Relaxed structures: MnCoPt6

In MnCoPt6, one Co atom in 4 was replaced by Cu or Ga. All runs used one cell of 32 atoms, in which the atoms and the lattice relaxed.

MnCoPt6 (P4/mmm), spin-polarized, not the ground state, relaxed in r2SCAN:
{"group": "P4/mmm", "cell": {"a": 3.889, "c": 7.792}, "sites": [["Co", "1b", 0, 0, 0.5], ["Mn", "1a", 0, 0, 0], ["Pt", "1c", 0.5, 0.5, 0], ["Pt", "1d", 0.5, 0.5, 0.5], ["Pt", "4i", 0, 0.5, 0.2533]]}

Cu substituting for Co in MnCoPt6 (P4/mmm), 1 in 4, spin-polarized, not the ground state, relaxed in r2SCAN:
{"group": "I4/mmm", "cell": {"a": 7.769, "c": 15.618}, "sites": [["Co", "2b", 0, 0, 0.5], ["Co", "4c", 0, 0.5, 0], ["Cu", "2a", 0, 0, 0], ["Mn", "4d", 0, 0.5, 0.25], ["Mn", "4e", 0, 0, 0.2498], ["Pt", "8f", 0.25, 0.25, 0.25], ["Pt", "8h", 0.2495, 0.2495, 0.5], ["Pt", "16n", 0, 0.2501, 0.3767], ["Pt", "16n", 0, 0.2509, 0.1235]]}

Cu substituting for Co in MnCoPt6 (P4/mmm), 1 in 4, spin-polarized, not the ground state, relaxed in PBEsol:
{"group": "I4/mmm", "cell": {"a": 7.706, "c": 15.435}, "sites": [["Co", "2b", 0, 0, 0.5], ["Co", "4c", 0, 0.5, 0], ["Cu", "2a", 0, 0, 0], ["Mn", "4d", 0, 0.5, 0.25], ["Mn", "4e", 0, 0, 0.2496], ["Pt", "8f", 0.25, 0.25, 0.25], ["Pt", "8h", 0.249, 0.249, 0.5], ["Pt", "16n", 0, 0.2495, 0.3762], ["Pt", "16n", 0, 0.2518, 0.1241]]}

Ga substituting for Co in MnCoPt6 (P4/mmm), 1 in 4, spin-polarized, not the ground state, relaxed in r2SCAN:
{"group": "I4/mmm", "cell": {"a": 7.785, "c": 15.618}, "sites": [["Co", "2b", 0, 0, 0.5], ["Co", "4c", 0, 0.5, 0], ["Ga", "2a", 0, 0, 0], ["Mn", "4d", 0, 0.5, 0.25], ["Mn", "4e", 0, 0, 0.2503], ["Pt", "8f", 0.25, 0.25, 0.25], ["Pt", "8h", 0.2488, 0.2488, 0.5], ["Pt", "16n", 0, 0.2493, 0.3765], ["Pt", "16n", 0, 0.2515, 0.1241]]}

Ga substituting for Co in MnCoPt6 (P4/mmm), 1 in 4, spin-polarized, not the ground state, relaxed in PBEsol:
{"group": "I4/mmm", "cell": {"a": 7.722, "c": 15.455}, "sites": [["Co", "2b", 0, 0, 0.5], ["Co", "4c", 0, 0.5, 0], ["Ga", "2a", 0, 0, 0], ["Mn", "4d", 0, 0.5, 0.25], ["Mn", "4e", 0, 0, 0.2502], ["Pt", "8f", 0.25, 0.25, 0.25], ["Pt", "8h", 0.2477, 0.2477, 0.5], ["Pt", "16n", 0, 0.2493, 0.376], ["Pt", "16n", 0, 0.2525, 0.1242]]}
